Relaxed structures: Sn3PtS3Se5

In Sn3PtS3Se5, every Sn atom was replaced by Ti, V, Zr or Hf. Each began in the structure of Sn3PtS3Se5, and the atoms and the lattice relaxed within its symmetry.

Sn3PtS3Se5 (P3m1), relaxed in vdW-DF2 (VASP):
{"group": "P3m1", "cell": {"a": 3.918, "c": 24.182}, "sites": [["Pt", "1a", 0, 0, 0.2485], ["S", "1b", "1/3", "2/3", 0.5586], ["S", "1c", "2/3", "1/3", 0.199], ["S", "1c", "2/3", "1/3", 0.6799], ["Se", "1b", "1/3", "2/3", 0.0801], ["Se", "1b", "1/3", "2/3", 0.3028], ["Se", "1b", "1/3", "2/3", 0.8099], ["Se", "1c", "2/3", "1/3", 0.4285], ["Se", "1c", "2/3", "1/3", 0.9424], ["Sn", "1a", 0, 0, 0.0114], ["Sn", "1a", 0, 0, 0.4974], ["Sn", "1a", 0, 0, 0.7414]]}

Ti3PtS3Se5 (P3m1), relaxed in rVV10 (our DFT code):
{"group": "P3m1", "cell": {"a": 3.585, "c": 23.204}, "sites": [["Pt", "1a", 0, 0, 0.2463], ["S", "1b", "1/3", "2/3", 0.561], ["S", "1c", "2/3", "1/3", 0.1911], ["S", "1c", "2/3", "1/3", 0.6853], ["Se", "1b", "1/3", "2/3", 0.0719], ["Se", "1b", "1/3", "2/3", 0.3081], ["Se", "1b", "1/3", "2/3", 0.8106], ["Se", "1c", "2/3", "1/3", 0.4356], ["Se", "1c", "2/3", "1/3", 0.9386], ["Ti", "1a", 0, 0, 0.0053], ["Ti", "1a", 0, 0, 0.5047], ["Ti", "1a", 0, 0, 0.7416]]}

Ti3PtS3Se5 (P3m1), relaxed in vdW-DF2 (VASP):
{"group": "P3m1", "cell": {"a": 3.666, "c": 24.457}, "sites": [["Pt", "1a", 0, 0, 0.2473], ["S", "1b", "1/3", "2/3", 0.5594], ["S", "1c", "2/3", "1/3", 0.194], ["S", "1c", "2/3", "1/3", 0.6873], ["Se", "1b", "1/3", "2/3", 0.0674], ["Se", "1b", "1/3", "2/3", 0.3065], ["Se", "1b", "1/3", "2/3", 0.806], ["Se", "1c", "2/3", "1/3", 0.4407], ["Se", "1c", "2/3", "1/3", 0.9406], ["Ti", "1a", 0, 0, 0.0041], ["Ti", "1a", 0, 0, 0.5067], ["Ti", "1a", 0, 0, 0.7401]]}

V3PtS3Se5 (P3m1), spin-polarized, relaxed in rVV10 (our DFT code):
{"group": "P3m1", "cell": {"a": 3.493, "c": 23.379}, "sites": [["Pt", "1a", 0, 0, 0.246], ["S", "1b", "1/3", "2/3", 0.5644], ["S", "1c", "2/3", "1/3", 0.1891], ["S", "1c", "2/3", "1/3", 0.6851], ["Se", "1b", "1/3", "2/3", 0.0679], ["Se", "1b", "1/3", "2/3", 0.31], ["Se", "1b", "1/3", "2/3", 0.8084], ["Se", "1c", "2/3", "1/3", 0.4411], ["Se", "1c", "2/3", "1/3", 0.9364], ["V", "1a", 0, 0, 0.0022], ["V", "1a", 0, 0, 0.5093], ["V", "1a", 0, 0, 0.7403]]}

V3PtS3Se5 (P3m1), spin-polarized, relaxed in vdW-DF2 (VASP):
{"group": "P3m1", "cell": {"a": 3.583, "c": 24.504}, "sites": [["Pt", "1a", 0, 0, 0.2466], ["S", "1b", "1/3", "2/3", 0.5622], ["S", "1c", "2/3", "1/3", 0.1919], ["S", "1c", "2/3", "1/3", 0.6872], ["Se", "1b", "1/3", "2/3", 0.0647], ["Se", "1b", "1/3", "2/3", 0.3079], ["Se", "1b", "1/3", "2/3", 0.8048], ["Se", "1c", "2/3", "1/3", 0.4446], ["Se", "1c", "2/3", "1/3", 0.9389], ["V", "1a", 0, 0, 0.0018], ["V", "1a", 0, 0, 0.5104], ["V", "1a", 0, 0, 0.739]]}

Zr3PtS3Se5 (P3m1), relaxed in rVV10 (our DFT code):
{"group": "P3m1", "cell": {"a": 3.759, "c": 23.407}, "sites": [["Pt", "1a", 0, 0, 0.248], ["S", "1b", "1/3", "2/3", 0.5578], ["S", "1c", "2/3", "1/3", 0.1967], ["S", "1c", "2/3", "1/3", 0.6826], ["Se", "1b", "1/3", "2/3", 0.0793], ["Se", "1b", "1/3", "2/3", 0.3045], ["Se", "1b", "1/3", "2/3", 0.8131], ["Se", "1c", "2/3", "1/3", 0.4271], ["Se", "1c", "2/3", "1/3", 0.9403], ["Zr", "1a", 0, 0, 0.0099], ["Zr", "1a", 0, 0, 0.4981], ["Zr", "1a", 0, 0, 0.7425]]}

Zr3PtS3Se5 (P3m1), relaxed in vdW-DF2 (VASP):
{"group": "P3m1", "cell": {"a": 3.842, "c": 24.541}, "sites": [["Pt", "1a", 0, 0, 0.248], ["S", "1b", "1/3", "2/3", 0.5568], ["S", "1c", "2/3", "1/3", 0.1979], ["S", "1c", "2/3", "1/3", 0.6851], ["Se", "1b", "1/3", "2/3", 0.0745], ["Se", "1b", "1/3", "2/3", 0.303], ["Se", "1b", "1/3", "2/3", 0.8092], ["Se", "1c", "2/3", "1/3", 0.4328], ["Se", "1c", "2/3", "1/3", 0.9421], ["Zr", "1a", 0, 0, 0.0084], ["Zr", "1a", 0, 0, 0.5004], ["Zr", "1a", 0, 0, 0.7418]]}

Hf3PtS3Se5 (P3m1), relaxed in rVV10 (our DFT code):
{"group": "P3m1", "cell": {"a": 3.737, "c": 23.543}, "sites": [["Hf", "1a", 0, 0, 0.0093], ["Hf", "1a", 0, 0, 0.499], ["Hf", "1a", 0, 0, 0.7425], ["Pt", "1a", 0, 0, 0.2477], ["S", "1b", "1/3", "2/3", 0.558], ["S", "1c", "2/3", "1/3", 0.1963], ["S", "1c", "2/3", "1/3", 0.6832], ["Se", "1b", "1/3", "2/3", 0.0777], ["Se", "1b", "1/3", "2/3", 0.3045], ["Se", "1b", "1/3", "2/3", 0.812], ["Se", "1c", "2/3", "1/3", 0.4292], ["Se", "1c", "2/3", "1/3", 0.9406]]}

Hf3PtS3Se5 (P3m1), relaxed in vdW-DF2 (VASP):
{"group": "P3m1", "cell": {"a": 3.816, "c": 24.63}, "sites": [["Hf", "1a", 0, 0, 0.0076], ["Hf", "1a", 0, 0, 0.5013], ["Hf", "1a", 0, 0, 0.742], ["Pt", "1a", 0, 0, 0.2477], ["S", "1b", "1/3", "2/3", 0.5571], ["S", "1c", "2/3", "1/3", 0.1974], ["S", "1c", "2/3", "1/3", 0.6858], ["Se", "1b", "1/3", "2/3", 0.0727], ["Se", "1b", "1/3", "2/3", 0.3031], ["Se", "1b", "1/3", "2/3", 0.8082], ["Se", "1c", "2/3", "1/3", 0.4348], ["Se", "1c", "2/3", "1/3", 0.9422]]}

V3PtS3Se5 (P3m1), held on the lattice of Sn3PtS3Se5, spin-polarized, relaxed in r2SCAN+rVV10 (our DFT code):
{"group": "P3m1", "cell": {"a": 3.733, "c": 23.686}, "sites": [["Pt", "1a", 0, 0, 0.2386], ["S", "1b", "1/3", "2/3", 0.5073], ["S", "1c", "2/3", "1/3", 0.1896], ["S", "1c", "2/3", "1/3", 0.7331], ["Se", "1b", "1/3", "2/3", 0.0776], ["Se", "1b", "1/3", "2/3", 0.2922], ["Se", "1b", "1/3", "2/3", 0.842], ["Se", "1c", "2/3", "1/3", 0.399], ["Se", "1c", "2/3", "1/3", 0.9607], ["V", "1a", 0, 0, 0.0193], ["V", "1a", 0, 0, 0.4623], ["V", "1a", 0, 0, 0.7783]]}

V3PtS3Se5 (P3m1), held on the lattice of Sn3PtS3Se5, spin-polarized, relaxed in rVV10 (our DFT code):
{"group": "P3m1", "cell": {"a": 3.83, "c": 23.007}, "sites": [["Pt", "1a", 0, 0, 0.2424], ["S", "1b", "1/3", "2/3", 0.52], ["S", "1c", "2/3", "1/3", 0.1913], ["S", "1c", "2/3", "1/3", 0.7213], ["Se", "1b", "1/3", "2/3", 0.0743], ["Se", "1b", "1/3", "2/3", 0.2986], ["Se", "1b", "1/3", "2/3", 0.8313], ["Se", "1c", "2/3", "1/3", 0.4104], ["Se", "1c", "2/3", "1/3", 0.9541], ["V", "1a", 0, 0, 0.0145], ["V", "1a", 0, 0, 0.4767], ["V", "1a", 0, 0, 0.765]]}

V3PtS3Se5 (P3m1), held on the lattice of Sn3PtS3Se5, spin-polarized, relaxed in vdW-DF2 (VASP):
{"group": "P3m1", "cell": {"a": 3.918, "c": 24.194}, "sites": [["Pt", "1a", 0, 0, 0.2418], ["S", "1b", "1/3", "2/3", 0.5192], ["S", "1c", "2/3", "1/3", 0.1921], ["S", "1c", "2/3", "1/3", 0.7238], ["Se", "1b", "1/3", "2/3", 0.0708], ["Se", "1b", "1/3", "2/3", 0.2963], ["Se", "1b", "1/3", "2/3", 0.8292], ["Se", "1c", "2/3", "1/3", 0.414], ["Se", "1c", "2/3", "1/3", 0.956], ["V", "1a", 0, 0, 0.0137], ["V", "1a", 0, 0, 0.4782], ["V", "1a", 0, 0, 0.7648]]}
